Crystal record: MgZnGaAl3O8 (R3m)

MgZnGaAl3O8 was modelled from Zn2GaAl3O8 (R-3m; itself made from ZnAl2O4 by substitution) by replacing 50% of the Zn by Mg in an ordered pattern.

Quantum ESPRESSO relaxed the cell in PBEsol, with GBRV 1.5 ultrasoft PBEsol pseudopotentials, cutoffs of 50 Ry for the orbitals and 400 Ry for the density, and Gaussian smearing of 0.02 eV. That geometry also served for the hybrid HSE06@PBE (GPAW) and r2SCAN (VASP). A copy was also relaxed with the machine-learned potential SevenNet-0.

Computing times, on virtual CPUs of a shared server
Method | k-points | One run
PBEsol (Quantum ESPRESSO) | 5×5×5 | 3.8 min on 2 CPUs
r2SCAN (VASP) | 5×5×5 | not given
HSE06@PBE (GPAW) | 3×3×3 | not given
SevenNet-0 | n/a | under 1 s on 1 CPU
One run is the wall time to compute the 14-atom cell from scratch, at fixed geometry with those k-points, plus any analysis of its bands, orbitals and charges, which differs between methods.

The crystal is trigonal (R3m). Its primitive cell in extended XYZ format, in Å:
14
Lattice="2.8768 1.6609 4.7521 -2.8768 1.6609 4.7521 0 -3.3218 4.7521" pbc="T T T"
O 1.305 0.754 5.832
O 0 0 10.498
O 0 1.503 8.426
O 1.301 -0.751 8.426
O 0 -1.507 5.832
O -1.305 0.754 5.832
O -1.301 -0.751 8.426
O 0 0 3.754
Al 0 1.651 4.755
Al 1.43 -0.825 4.755
Al -1.43 -0.825 4.755
Mg 0 0 1.79
Zn 0 0 12.463
Ga 0 0 7.121

Mg has 4 O at 1.95 to 1.96 Å; Al has 6 O at 1.92 to 1.94 Å; Zn has 4 O at 1.95 to 1.96 Å.

Property | Method and value
Band gap (eV) | PBEsol gives 3.91, HSE06@PBE gives 5.81, r2SCAN gives 4.65
Formation energy (eV/atom) | PBEsol gives −2.665, SevenNet-0 gives −2.624
Volume per atom (Å³) | PBEsol gives 9.73, SevenNet-0 gives 9.99
Bulk modulus (GPa) | SevenNet-0 gives 178
Harmonic-mean electron mass (m_e) | PBEsol gives 0.331

In PBEsol the gap is direct; the valence edge is mainly O p.

At 0 K, SevenNet-0 finds no imaginary vibration at the zone centre.